Relaxed structures: ZnS

Biaxial strain was applied to ZnS in the (10-10) plane. Positive strain is tensile. The atoms and the rest of the lattice relaxed, so that the only stress is the imposed one.

ZnS (P3m1), -2% biaxial strain in the (10-10) plane, relaxed in r2SCAN (VASP):
{"group": "Cm", "cell": {"a": 6.706, "b": 3.733, "c": 30.493, "beta": 90.54}, "sites": [["S", "2a", 0.0018, 0, 0.7752], ["S", "2a", 0.0092, 0, 0.476], ["S", "2a", 0.1633, 0.5, 0.9748], ["S", "2a", 0.1696, 0.5, 0.6756], ["S", "2a", 0.1791, 0.5, 0.376], ["S", "2a", 0.321, 0, 0.1755], ["S", "2a", 0.333, 0, 0.8749], ["S", "2a", 0.3409, 0, 0.5758], ["S", "2a", 0.4934, 0.5, 0.0749], ["S", "2a", 0.4983, 0.5, 0.2756], ["Zn", "2a", 0.0085, 0, 0.4003], ["Zn", "2a", 0.1626, 0.5, 0.899], ["Zn", "2a", 0.1706, 0.5, 0.6], ["Zn", "2a", 0.1706, 0.5, 0.3002], ["Zn", "2a", 0.3231, 0, 0.0996], ["Zn", "2a", 0.3313, 0, 0.7992], ["Zn", "2a", 0.3387, 0, 0.5002], ["Zn", "2a", 0.4927, 0.5, 0.9991], ["Zn", "2a", 0.4935, 0.5, 0.2], ["Zn", "2a", 0.4988, 0.5, 0.6996]]}

ZnS (P3m1), -2% biaxial strain in the (10-10) plane, relaxed in PBEsol (GPAW):
{"group": "Cm", "cell": {"a": 6.673, "b": 3.71, "c": 30.318, "beta": 90.56}, "sites": [["S", "2a", 0.0014, 0, 0.7754], ["S", "2a", 0.0096, 0, 0.4756], ["S", "2a", 0.1627, 0.5, 0.9753], ["S", "2a", 0.1706, 0.5, 0.6755], ["S", "2a", 0.18, 0.5, 0.3757], ["S", "2a", 0.3209, 0, 0.1754], ["S", "2a", 0.3321, 0, 0.8753], ["S", "2a", 0.3401, 0, 0.5756], ["S", "2a", 0.4931, 0.5, 0.0752], ["S", "2a", 0.4995, 0.5, 0.2754], ["Zn", "2a", 0.0093, 0, 0.4], ["Zn", "2a", 0.1614, 0.5, 0.8996], ["Zn", "2a", 0.1693, 0.5, 0.5998], ["Zn", "2a", 0.1723, 0.5, 0.2998], ["Zn", "2a", 0.3224, 0, 0.0996], ["Zn", "2a", 0.3307, 0, 0.7996], ["Zn", "2a", 0.3389, 0, 0.4998], ["Zn", "2a", 0.4919, 0.5, 0.9995], ["Zn", "2a", 0.4937, 0.5, 0.1997], ["Zn", "2a", 0.4999, 0.5, 0.6997]]}

ZnS (P3m1), -1% biaxial strain in the (10-10) plane, relaxed in r2SCAN (VASP):
{"group": "Cm", "cell": {"a": 6.651, "b": 3.771, "c": 30.804, "beta": 90.28}, "sites": [["S", "2a", 0.0006, 0, 0.775], ["S", "2a", 0.003, 0, 0.4756], ["S", "2a", 0.1667, 0.5, 0.9749], ["S", "2a", 0.1672, 0.5, 0.6752], ["S", "2a", 0.1734, 0.5, 0.3757], ["S", "2a", 0.3269, 0, 0.1753], ["S", "2a", 0.3336, 0, 0.8749], ["S", "2a", 0.3345, 0, 0.5754], ["S", "2a", 0.4993, 0.5, 0.2754], ["S", "2a", 0.4994, 0.5, 0.0749], ["Zn", "2a", 0.0051, 0, 0.4004], ["Zn", "2a", 0.1651, 0.5, 0.8995], ["Zn", "2a", 0.1658, 0.5, 0.6], ["Zn", "2a", 0.1688, 0.5, 0.3003], ["Zn", "2a", 0.3311, 0, 0.0998], ["Zn", "2a", 0.3321, 0, 0.7996], ["Zn", "2a", 0.3342, 0, 0.5002], ["Zn", "2a", 0.4962, 0.5, 0.2001], ["Zn", "2a", 0.4983, 0.5, 0.9995], ["Zn", "2a", 0.4986, 0.5, 0.6998]]}

ZnS (P3m1), -1% biaxial strain in the (10-10) plane, relaxed in PBEsol (GPAW):
{"group": "Cm", "cell": {"a": 6.613, "b": 3.748, "c": 30.627, "beta": 90.27}, "sites": [["S", "2a", 0.0009, 0, 0.7752], ["S", "2a", 0.0033, 0, 0.4754], ["S", "2a", 0.1662, 0.5, 0.9751], ["S", "2a", 0.1679, 0.5, 0.6753], ["S", "2a", 0.1722, 0.5, 0.3754], ["S", "2a", 0.3279, 0, 0.1753], ["S", "2a", 0.3338, 0, 0.8751], ["S", "2a", 0.3353, 0, 0.5753], ["S", "2a", 0.498, 0.5, 0.075], ["S", "2a", 0.4995, 0.5, 0.2752], ["Zn", "2a", 0.0035, 0, 0.4001], ["Zn", "2a", 0.1652, 0.5, 0.8998], ["Zn", "2a", 0.1666, 0.5, 0.6], ["Zn", "2a", 0.1692, 0.5, 0.3], ["Zn", "2a", 0.3294, 0, 0.0998], ["Zn", "2a", 0.3323, 0, 0.7998], ["Zn", "2a", 0.3346, 0, 0.5], ["Zn", "2a", 0.4976, 0.5, 0.9997], ["Zn", "2a", 0.4976, 0.5, 0.1999], ["Zn", "2a", 0.4993, 0.5, 0.6999]]}

ZnS (P3m1), +1% biaxial strain in the (10-10) plane, relaxed in r2SCAN (VASP):
{"group": "Cm", "cell": {"a": 6.543, "b": 3.847, "c": 31.426, "beta": 90.26}, "sites": [["S", "2a", 0.0013, 0, 0.2749], ["S", "2a", 0.003, 0, 0.475], ["S", "2a", 0.1642, 0.5, 0.175], ["S", "2a", 0.1662, 0.5, 0.8749], ["S", "2a", 0.1671, 0.5, 0.575], ["S", "2a", 0.3322, 0, 0.9748], ["S", "2a", 0.3326, 0, 0.675], ["S", "2a", 0.3399, 0, 0.375], ["S", "2a", 0.499, 0.5, 0.0747], ["S", "2a", 0.4994, 0.5, 0.7749], ["Zn", "2a", 0.0007, 0, 0.2003], ["Zn", "2a", 0.0046, 0, 0.4003], ["Zn", "2a", 0.1639, 0.5, 0.1002], ["Zn", "2a", 0.1642, 0.5, 0.8002], ["Zn", "2a", 0.1676, 0.5, 0.5003], ["Zn", "2a", 0.331, 0, 0.9002], ["Zn", "2a", 0.3316, 0, 0.6003], ["Zn", "2a", 0.3374, 0, 0.3003], ["Zn", "2a", 0.497, 0.5, 0.0001], ["Zn", "2a", 0.4972, 0.5, 0.7003]]}

ZnS (P3m1), +1% biaxial strain in the (10-10) plane, relaxed in PBEsol (GPAW):
{"group": "Cm", "cell": {"a": 6.503, "b": 3.823, "c": 31.246, "beta": 90.27}, "sites": [["S", "2a", 0.0009, 0, 0.7749], ["S", "2a", 0.0031, 0, 0.475], ["S", "2a", 0.1614, 0.5, 0.1749], ["S", "2a", 0.1672, 0.5, 0.8748], ["S", "2a", 0.1684, 0.5, 0.575], ["S", "2a", 0.333, 0, 0.9748], ["S", "2a", 0.3345, 0, 0.6749], ["S", "2a", 0.3386, 0, 0.3751], ["S", "2a", 0.4981, 0.5, 0.0747], ["S", "2a", 0.4995, 0.5, 0.2749], ["Zn", "2a", 0.0033, 0, 0.4004], ["Zn", "2a", 0.1629, 0.5, 0.1002], ["Zn", "2a", 0.1657, 0.5, 0.8002], ["Zn", "2a", 0.1678, 0.5, 0.5003], ["Zn", "2a", 0.332, 0, 0.9002], ["Zn", "2a", 0.3332, 0, 0.6003], ["Zn", "2a", 0.3358, 0, 0.3003], ["Zn", "2a", 0.4978, 0.5, 0.2003], ["Zn", "2a", 0.4978, 0.5, 0.0001], ["Zn", "2a", 0.4993, 0.5, 0.7002]]}

ZnS (P3m1), +2% biaxial strain in the (10-10) plane, relaxed in r2SCAN (VASP):
{"group": "Cm", "cell": {"a": 6.493, "b": 3.885, "c": 31.738, "beta": 90.53}, "sites": [["S", "2a", 0.0008, 0, 0.7745], ["S", "2a", 0.0093, 0, 0.475], ["S", "2a", 0.1545, 0.5, 0.175], ["S", "2a", 0.1668, 0.5, 0.8745], ["S", "2a", 0.1718, 0.5, 0.5749], ["S", "2a", 0.3323, 0, 0.9745], ["S", "2a", 0.335, 0, 0.6747], ["S", "2a", 0.3457, 0, 0.3751], ["S", "2a", 0.4943, 0.5, 0.0747], ["S", "2a", 0.4982, 0.5, 0.2749], ["Zn", "2a", 0.0089, 0, 0.4007], ["Zn", "2a", 0.1573, 0.5, 0.1005], ["Zn", "2a", 0.164, 0.5, 0.8], ["Zn", "2a", 0.1724, 0.5, 0.5006], ["Zn", "2a", 0.3301, 0, 0.9], ["Zn", "2a", 0.3346, 0, 0.6004], ["Zn", "2a", 0.3371, 0, 0.3006], ["Zn", "2a", 0.4935, 0.5, 0.2006], ["Zn", "2a", 0.4957, 0.5, 0.0002], ["Zn", "2a", 0.4978, 0.5, 0.7001]]}

ZnS (P3m1), +2% biaxial strain in the (10-10) plane, relaxed in PBEsol (GPAW):
{"group": "Cm", "cell": {"a": 6.449, "b": 3.861, "c": 31.556, "beta": 90.56}, "sites": [["S", "2a", 0.0014, 0, 0.7747], ["S", "2a", 0.009, 0, 0.4749], ["S", "2a", 0.1545, 0.5, 0.1748], ["S", "2a", 0.1657, 0.5, 0.8747], ["S", "2a", 0.1728, 0.5, 0.5748], ["S", "2a", 0.3298, 0, 0.9746], ["S", "2a", 0.337, 0, 0.6748], ["S", "2a", 0.346, 0, 0.3749], ["S", "2a", 0.4936, 0.5, 0.0746], ["S", "2a", 0.4991, 0.5, 0.2747], ["Zn", "2a", 0.0088, 0, 0.4006], ["Zn", "2a", 0.1565, 0.5, 0.1003], ["Zn", "2a", 0.1643, 0.5, 0.8003], ["Zn", "2a", 0.1719, 0.5, 0.5005], ["Zn", "2a", 0.3286, 0, 0.9003], ["Zn", "2a", 0.3357, 0, 0.6004], ["Zn", "2a", 0.3386, 0, 0.3005], ["Zn", "2a", 0.4927, 0.5, 0.0003], ["Zn", "2a", 0.4941, 0.5, 0.2004], ["Zn", "2a", 0.4999, 0.5, 0.7004]]}

ZnS (P3m1), +2% biaxial strain in the (10-10) plane, other dimensions held, relaxed in r2SCAN (VASP):
{"group": "Cm", "cell": {"a": 6.598, "b": 3.885, "c": 31.737, "beta": 90.0}, "sites": [["S", "2a", 0.0005, 0, 0.7748], ["S", "2a", 0.0014, 0, 0.275], ["S", "2a", 0.0034, 0, 0.4751], ["S", "2a", 0.1628, 0.5, 0.175], ["S", "2a", 0.1662, 0.5, 0.8748], ["S", "2a", 0.1689, 0.5, 0.575], ["S", "2a", 0.3318, 0, 0.9748], ["S", "2a", 0.3347, 0, 0.6749], ["S", "2a", 0.3391, 0, 0.3752], ["S", "2a", 0.4975, 0.5, 0.0748], ["Zn", "2a", 0.003, 0, 0.4005], ["Zn", "2a", 0.1621, 0.5, 0.1002], ["Zn", "2a", 0.165, 0.5, 0.8001], ["Zn", "2a", 0.1677, 0.5, 0.5003], ["Zn", "2a", 0.3306, 0, 0.9001], ["Zn", "2a", 0.3333, 0, 0.6002], ["Zn", "2a", 0.3374, 0, 0.3004], ["Zn", "2a", 0.4962, 0.5, 0.0001], ["Zn", "2a", 0.499, 0.5, 0.2003], ["Zn", "2a", 0.4992, 0.5, 0.7001]]}

ZnS (P3m1), +2% biaxial strain in the (10-10) plane, other dimensions held, relaxed in PBEsol (GPAW):
{"group": "Cm", "cell": {"a": 6.557, "b": 3.861, "c": 31.555, "beta": 90.0}, "sites": [["S", "2a", 0.0009, 0, 0.7749], ["S", "2a", 0.005, 0, 0.475], ["S", "2a", 0.1605, 0.5, 0.1749], ["S", "2a", 0.1663, 0.5, 0.8748], ["S", "2a", 0.1702, 0.5, 0.575], ["S", "2a", 0.3316, 0, 0.9748], ["S", "2a", 0.3355, 0, 0.6749], ["S", "2a", 0.3402, 0, 0.3751], ["S", "2a", 0.4967, 0.5, 0.0747], ["S", "2a", 0.4998, 0.5, 0.2749], ["Zn", "2a", 0.0044, 0, 0.4004], ["Zn", "2a", 0.161, 0.5, 0.1002], ["Zn", "2a", 0.1652, 0.5, 0.8002], ["Zn", "2a", 0.1693, 0.5, 0.5003], ["Zn", "2a", 0.3306, 0, 0.9002], ["Zn", "2a", 0.3344, 0, 0.6003], ["Zn", "2a", 0.3359, 0, 0.3003], ["Zn", "2a", 0.4959, 0.5, 0.0001], ["Zn", "2a", 0.4966, 0.5, 0.2003], ["Zn", "2a", 0.4998, 0.5, 0.7002]]}
